Relaxed structures: Co3Ni5

In Co3Ni5, a fraction x of the Co atoms was replaced by Fe. Every composition used one cell of 8 atoms with 3 of these sites, and the atoms and the lattice relaxed.

FeCo2Ni5 (P2/m), spin-polarized, relaxed in PBEsol:
{"group": "P2/m", "cell": {"a": 4.911, "b": 3.474, "c": 5.473, "beta": 116.08}, "sites": [["Co", "2n", 0.1253, 0.5, 0.7458], ["Fe", "1a", 0, 0, 0], ["Ni", "1d", 0.5, 0, 0], ["Ni", "2m", 0.247, 0, 0.4972], ["Ni", "2n", 0.3738, 0.5, 0.2469]]}

FeCo2Ni5 (P2/m), spin-polarized, relaxed in HSE06:
{"group": "P2/m", "cell": {"a": 4.999, "b": 3.628, "c": 5.53, "beta": 114.46}, "sites": [["Co", "2n", 0.1416, 0.5, 0.7523], ["Fe", "1a", 0, 0, 0], ["Ni", "1d", 0.5, 0, 0], ["Ni", "2m", 0.2605, 0, 0.5073], ["Ni", "2n", 0.3636, 0.5, 0.2566]]}

Fe2CoNi5 (P2/m), spin-polarized, relaxed in PBEsol:
{"group": "P2/m", "cell": {"a": 4.941, "b": 3.47, "c": 5.494, "beta": 115.91}, "sites": [["Co", "1a", 0, 0, 0], ["Fe", "2n", 0.127, 0.5, 0.7566], ["Ni", "1d", 0.5, 0, 0], ["Ni", "2m", 0.25, 0, 0.4989], ["Ni", "2n", 0.3747, 0.5, 0.2476]]}

Fe3Ni5 (P2/m), spin-polarized, relaxed in r2SCAN:
{"group": "P2/m", "cell": {"a": 5.016, "b": 3.487, "c": 5.614, "beta": 115.93}, "sites": [["Fe", "1a", 0, 0, 0], ["Fe", "2n", 0.378, 0.5, 0.2447], ["Ni", "1d", 0.5, 0, 0], ["Ni", "2m", 0.2495, 0, 0.5014], ["Ni", "2n", 0.1235, 0.5, 0.7483]]}

Fe3Ni5 (P2/m), spin-polarized, relaxed in PBEsol:
{"group": "P2/m", "cell": {"a": 4.952, "b": 3.487, "c": 5.53, "beta": 116.39}, "sites": [["Fe", "1a", 0, 0, 0], ["Fe", "2n", 0.1313, 0.5, 0.754], ["Ni", "1d", 0.5, 0, 0], ["Ni", "2m", 0.2497, 0, 0.4995], ["Ni", "2n", 0.373, 0.5, 0.2484]]}

Fe3Ni5 (P2/m), spin-polarized, relaxed in HSE06:
{"group": "P2/m", "cell": {"a": 5.129, "b": 3.453, "c": 5.722, "beta": 113.72}, "sites": [["Fe", "1a", 0, 0, 0], ["Fe", "2n", 0.3784, 0.5, 0.2438], ["Ni", "1d", 0.5, 0, 0], ["Ni", "2m", 0.255, 0, 0.507], ["Ni", "2n", 0.1221, 0.5, 0.7457]]}

Fe3Ni5 (P2/m), spin-polarized, relaxed in HISS (doubtful: it relaxed to a cell whose proportions differ from the given one's by over 8%):
{"group": "P2/m", "cell": {"a": 5.207, "b": 3.385, "c": 5.834, "beta": 111.25}, "sites": [["Fe", "1a", 0, 0, 0], ["Fe", "2n", 0.3826, 0.5, 0.2446], ["Ni", "1d", 0.5, 0, 0], ["Ni", "2m", 0.2558, 0, 0.5048], ["Ni", "2n", 0.1204, 0.5, 0.7462]]}
